Relaxed structures: Mg2Cd3S5

Biaxial strain was applied to Mg2Cd3S5 in the (0001) plane. Positive strain is tensile. Indices refer to the conventional cell of the ordered crystal (R3m). On the cubic axes of the simpler crystal in which Mg and Cd aren't told apart, (0001) is of the type {111}. The atoms and the rest of the lattice relaxed, so that the only stress is the imposed one.

Mg2Cd3S5 (R3m), relaxed in MS1 (VASP):
{"group": "R3m", "cell": {"a": 4.112, "c": 50.298}, "sites": [["Cd", "3a", 0, 0, 0.3992], ["Cd", "3a", 0, 0, 0.6004], ["Cd", "3a", 0, 0, 0.8014], ["Mg", "3a", 0, 0, 0.2001], ["Mg", "3a", 0, 0, 0.9991], ["S", "3a", 0, 0, 0.0478], ["S", "3a", 0, 0, 0.2488], ["S", "3a", 0, 0, 0.4499], ["S", "3a", 0, 0, 0.6512], ["S", "3a", 0, 0, 0.8522]]}

Mg2Cd3S5 (R3m), relaxed in AM05 (SIESTA):
{"group": "R3m", "cell": {"a": 4.108, "c": 50.071}, "sites": [["Cd", "3a", 0, 0, 0.3994], ["Cd", "3a", 0, 0, 0.6003], ["Cd", "3a", 0, 0, 0.8009], ["Mg", "3a", 0, 0, 0.1999], ["Mg", "3a", 0, 0, 0.9992], ["S", "3a", 0, 0, 0.0485], ["S", "3a", 0, 0, 0.2492], ["S", "3a", 0, 0, 0.45], ["S", "3a", 0, 0, 0.6509], ["S", "3a", 0, 0, 0.8516]]}

Mg2Cd3S5 (R3m), -0.75% biaxial strain in the (0001) plane, relaxed in r2SCAN (our DFT code):
{"group": "R3m", "cell": {"a": 4.066, "c": 50.453}, "sites": [["Cd", "3a", 0, 0, 0.1985], ["Cd", "3a", 0, 0, 0.3994], ["Cd", "3a", 0, 0, 0.6005], ["Mg", "3a", 0, 0, 0.0007], ["Mg", "3a", 0, 0, 0.7998], ["S", "3a", 0, 0, 0.1481], ["S", "3a", 0, 0, 0.3491], ["S", "3a", 0, 0, 0.5503], ["S", "3a", 0, 0, 0.7513], ["S", "3a", 0, 0, 0.9523]]}

Mg2Cd3S5 (R3m), -0.75% biaxial strain in the (0001) plane, relaxed in PBEsol (our DFT code):
{"group": "R3m", "cell": {"a": 4.044, "c": 50.047}, "sites": [["Cd", "3a", 0, 0, 0.1987], ["Cd", "3a", 0, 0, 0.3995], ["Cd", "3a", 0, 0, 0.6004], ["Mg", "3a", 0, 0, 0.0007], ["Mg", "3a", 0, 0, 0.7999], ["S", "3a", 0, 0, 0.1484], ["S", "3a", 0, 0, 0.3492], ["S", "3a", 0, 0, 0.5502], ["S", "3a", 0, 0, 0.7511], ["S", "3a", 0, 0, 0.9519]]}

Mg2Cd3S5 (R3m), -0.75% biaxial strain in the (0001) plane, relaxed in MS1 (VASP):
{"group": "R3m", "cell": {"a": 4.081, "c": 50.606}, "sites": [["Cd", "3a", 0, 0, 0.1983], ["Cd", "3a", 0, 0, 0.3995], ["Cd", "3a", 0, 0, 0.6006], ["Mg", "3a", 0, 0, 0.0008], ["Mg", "3a", 0, 0, 0.7998], ["S", "3a", 0, 0, 0.1479], ["S", "3a", 0, 0, 0.349], ["S", "3a", 0, 0, 0.5502], ["S", "3a", 0, 0, 0.7514], ["S", "3a", 0, 0, 0.9524]]}

Mg2Cd3S5 (R3m), -0.75% biaxial strain in the (0001) plane, relaxed in AM05 (SIESTA):
{"group": "R3m", "cell": {"a": 4.077, "c": 50.397}, "sites": [["Cd", "3a", 0, 0, 0.3996], ["Cd", "3a", 0, 0, 0.6005], ["Cd", "3a", 0, 0, 0.8011], ["Mg", "3a", 0, 0, 0.2001], ["Mg", "3a", 0, 0, 0.9994], ["S", "3a", 0, 0, 0.0483], ["S", "3a", 0, 0, 0.249], ["S", "3a", 0, 0, 0.4498], ["S", "3a", 0, 0, 0.6507], ["S", "3a", 0, 0, 0.8514]]}

Mg2Cd3S5 (R3m), +0.75% biaxial strain in the (0001) plane, relaxed in r2SCAN (our DFT code):
{"group": "R3m", "cell": {"a": 4.127, "c": 49.814}, "sites": [["Cd", "3a", 0, 0, 0.199], ["Cd", "3a", 0, 0, 0.3999], ["Cd", "3a", 0, 0, 0.601], ["Mg", "3a", 0, 0, 0.001], ["Mg", "3a", 0, 0, 0.8001], ["S", "3a", 0, 0, 0.1478], ["S", "3a", 0, 0, 0.3487], ["S", "3a", 0, 0, 0.5499], ["S", "3a", 0, 0, 0.7509], ["S", "3a", 0, 0, 0.9518]]}

Mg2Cd3S5 (R3m), +0.75% biaxial strain in the (0001) plane, relaxed in PBEsol (our DFT code):
{"group": "R3m", "cell": {"a": 4.105, "c": 49.383}, "sites": [["Cd", "3a", 0, 0, 0.1992], ["Cd", "3a", 0, 0, 0.3999], ["Cd", "3a", 0, 0, 0.6009], ["Mg", "3a", 0, 0, 0.001], ["Mg", "3a", 0, 0, 0.8002], ["S", "3a", 0, 0, 0.148], ["S", "3a", 0, 0, 0.3488], ["S", "3a", 0, 0, 0.5498], ["S", "3a", 0, 0, 0.7507], ["S", "3a", 0, 0, 0.9514]]}

Mg2Cd3S5 (R3m), +0.75% biaxial strain in the (0001) plane, relaxed in MS1 (VASP):
{"group": "R3m", "cell": {"a": 4.143, "c": 50.004}, "sites": [["Cd", "3a", 0, 0, 0.3989], ["Cd", "3a", 0, 0, 0.6002], ["Cd", "3a", 0, 0, 0.8011], ["Mg", "3a", 0, 0, 0.1999], ["Mg", "3a", 0, 0, 0.999], ["S", "3a", 0, 0, 0.048], ["S", "3a", 0, 0, 0.249], ["S", "3a", 0, 0, 0.4501], ["S", "3a", 0, 0, 0.6514], ["S", "3a", 0, 0, 0.8524]]}

Mg2Cd3S5 (R3m), +0.75% biaxial strain in the (0001) plane, relaxed in AM05 (SIESTA):
{"group": "R3m", "cell": {"a": 4.139, "c": 49.75}, "sites": [["Cd", "3a", 0, 0, 0.3992], ["Cd", "3a", 0, 0, 0.6], ["Cd", "3a", 0, 0, 0.8007], ["Mg", "3a", 0, 0, 0.1997], ["Mg", "3a", 0, 0, 0.999], ["S", "3a", 0, 0, 0.0487], ["S", "3a", 0, 0, 0.2494], ["S", "3a", 0, 0, 0.4502], ["S", "3a", 0, 0, 0.6511], ["S", "3a", 0, 0, 0.8518]]}

Mg2Cd3S5 (R3m), +1.5% biaxial strain in the (0001) plane, relaxed in r2SCAN (our DFT code):
{"group": "R3m", "cell": {"a": 4.158, "c": 49.5}, "sites": [["Cd", "3a", 0, 0, 0.3988], ["Cd", "3a", 0, 0, 0.5999], ["Cd", "3a", 0, 0, 0.8008], ["Mg", "3a", 0, 0, 0.1998], ["Mg", "3a", 0, 0, 0.9989], ["S", "3a", 0, 0, 0.0484], ["S", "3a", 0, 0, 0.2493], ["S", "3a", 0, 0, 0.4503], ["S", "3a", 0, 0, 0.6515], ["S", "3a", 0, 0, 0.8524]]}

Mg2Cd3S5 (R3m), +1.5% biaxial strain in the (0001) plane, relaxed in PBEsol (our DFT code):
{"group": "R3m", "cell": {"a": 4.136, "c": 49.058}, "sites": [["Cd", "3a", 0, 0, 0.3989], ["Cd", "3a", 0, 0, 0.5999], ["Cd", "3a", 0, 0, 0.8006], ["Mg", "3a", 0, 0, 0.1996], ["Mg", "3a", 0, 0, 0.9988], ["S", "3a", 0, 0, 0.0488], ["S", "3a", 0, 0, 0.2495], ["S", "3a", 0, 0, 0.4503], ["S", "3a", 0, 0, 0.6514], ["S", "3a", 0, 0, 0.8522]]}

Mg2Cd3S5 (R3m), +1.5% biaxial strain in the (0001) plane, relaxed in MS1 (VASP):
{"group": "R3m", "cell": {"a": 4.174, "c": 49.714}, "sites": [["Cd", "3a", 0, 0, 0.3988], ["Cd", "3a", 0, 0, 0.5999], ["Cd", "3a", 0, 0, 0.801], ["Mg", "3a", 0, 0, 0.1998], ["Mg", "3a", 0, 0, 0.9988], ["S", "3a", 0, 0, 0.0482], ["S", "3a", 0, 0, 0.2492], ["S", "3a", 0, 0, 0.4503], ["S", "3a", 0, 0, 0.6515], ["S", "3a", 0, 0, 0.8525]]}

Mg2Cd3S5 (R3m), +1.5% biaxial strain in the (0001) plane, relaxed in AM05 (SIESTA):
{"group": "R3m", "cell": {"a": 4.17, "c": 49.429}, "sites": [["Cd", "3a", 0, 0, 0.1995], ["Cd", "3a", 0, 0, 0.4001], ["Cd", "3a", 0, 0, 0.601], ["Mg", "3a", 0, 0, 0.0011], ["Mg", "3a", 0, 0, 0.8004], ["S", "3a", 0, 0, 0.148], ["S", "3a", 0, 0, 0.3487], ["S", "3a", 0, 0, 0.5496], ["S", "3a", 0, 0, 0.7504], ["S", "3a", 0, 0, 0.9511]]}

Mg2Cd3S5 (R3m), +1.5% biaxial strain in the (0001) plane, other dimensions held, relaxed in r2SCAN (our DFT code):
{"group": "R3m", "cell": {"a": 4.158, "c": 50.135}, "sites": [["Cd", "3a", 0, 0, 0.3991], ["Cd", "3a", 0, 0, 0.6001], ["Cd", "3a", 0, 0, 0.8009], ["Mg", "3a", 0, 0, 0.2], ["Mg", "3a", 0, 0, 0.9991], ["S", "3a", 0, 0, 0.0482], ["S", "3a", 0, 0, 0.2491], ["S", "3a", 0, 0, 0.4501], ["S", "3a", 0, 0, 0.6513], ["S", "3a", 0, 0, 0.8521]]}

Mg2Cd3S5 (R3m), +1.5% biaxial strain in the (0001) plane, other dimensions held, relaxed in PBEsol (our DFT code):
{"group": "R3m", "cell": {"a": 4.136, "c": 49.714}, "sites": [["Cd", "3a", 0, 0, 0.3991], ["Cd", "3a", 0, 0, 0.6], ["Cd", "3a", 0, 0, 0.8007], ["Mg", "3a", 0, 0, 0.1998], ["Mg", "3a", 0, 0, 0.9991], ["S", "3a", 0, 0, 0.0486], ["S", "3a", 0, 0, 0.2494], ["S", "3a", 0, 0, 0.4502], ["S", "3a", 0, 0, 0.6511], ["S", "3a", 0, 0, 0.8519]]}

Mg2Cd3S5 (R3m), +1.5% biaxial strain in the (0001) plane, other dimensions held, relaxed in MS1 (VASP):
{"group": "R3m", "cell": {"a": 4.174, "c": 50.299}, "sites": [["Cd", "3a", 0, 0, 0.3989], ["Cd", "3a", 0, 0, 0.6002], ["Cd", "3a", 0, 0, 0.801], ["Mg", "3a", 0, 0, 0.2], ["Mg", "3a", 0, 0, 0.999], ["S", "3a", 0, 0, 0.0481], ["S", "3a", 0, 0, 0.2491], ["S", "3a", 0, 0, 0.4501], ["S", "3a", 0, 0, 0.6514], ["S", "3a", 0, 0, 0.8523]]}

Mg2Cd3S5 (R3m), +1.5% biaxial strain in the (0001) plane, other dimensions held, relaxed in AM05 (SIESTA):
{"group": "R3m", "cell": {"a": 4.17, "c": 50.07}, "sites": [["Cd", "3a", 0, 0, 0.1994], ["Cd", "3a", 0, 0, 0.4], ["Cd", "3a", 0, 0, 0.6008], ["Mg", "3a", 0, 0, 0.0009], ["Mg", "3a", 0, 0, 0.8002], ["S", "3a", 0, 0, 0.1483], ["S", "3a", 0, 0, 0.3489], ["S", "3a", 0, 0, 0.5498], ["S", "3a", 0, 0, 0.7505], ["S", "3a", 0, 0, 0.9512]]}
